Relaxed structures: LiSbS

In LiSbS, every Li atom was replaced by Na or K. Each began in the structure of LiSbS, and the atoms and the lattice relaxed within its symmetry.

LiSbS (P21/m), relaxed in PBEsol (VASP):
{"group": "P2_1/m", "cell": {"a": 4.44, "b": 4.351, "c": 7.042, "beta": 90.33}, "sites": [["Li", "2e", 0.2477, 0.75, 0.0038], ["S", "2e", 0.2508, 0.25, 0.8484], ["Sb", "2e", 0.2199, 0.25, 0.5022]]}

LiSbS (P21/m), relaxed in LDA (SIESTA):
{"group": "P2_1/m", "cell": {"a": 4.43, "b": 4.342, "c": 6.932, "beta": 90.09}, "sites": [["Li", "2e", 0.2467, 0.25, 0.996], ["S", "2e", 0.2534, 0.75, 0.1475], ["Sb", "2e", 0.2202, 0.75, 0.5017]]}

NaSbS (P21/m), relaxed in PBEsol (VASP):
{"group": "P2_1/m", "cell": {"a": 5.14, "b": 4.406, "c": 7.482, "beta": 93.21}, "sites": [["Na", "2e", 0.2535, 0.75, 0.0533], ["S", "2e", 0.2385, 0.25, 0.8327], ["Sb", "2e", 0.1896, 0.25, 0.5092]]}

NaSbS (P21/m), relaxed in LDA (SIESTA):
{"group": "P2_1/m", "cell": {"a": 4.989, "b": 4.399, "c": 7.403, "beta": 91.86}, "sites": [["Na", "2e", 0.2498, 0.75, 0.0425], ["S", "2e", 0.2454, 0.25, 0.8329], ["Sb", "2e", 0.1956, 0.25, 0.5037]]}

KSbS (P21/m), relaxed in PBEsol (VASP):
{"group": "P2_1/m", "cell": {"a": 6.267, "b": 4.404, "c": 7.56, "beta": 98.42}, "sites": [["K", "2e", 0.2722, 0.75, 0.1294], ["S", "2e", 0.2264, 0.25, 0.8406], ["Sb", "2e", 0.1558, 0.25, 0.5222]]}

KSbS (P21/m), relaxed in LDA (SIESTA):
{"group": "P2_1/m", "cell": {"a": 6.126, "b": 4.341, "c": 7.379, "beta": 97.15}, "sites": [["K", "2e", 0.2671, 0.75, 0.13], ["S", "2e", 0.2336, 0.25, 0.8448], ["Sb", "2e", 0.1604, 0.25, 0.5177]]}
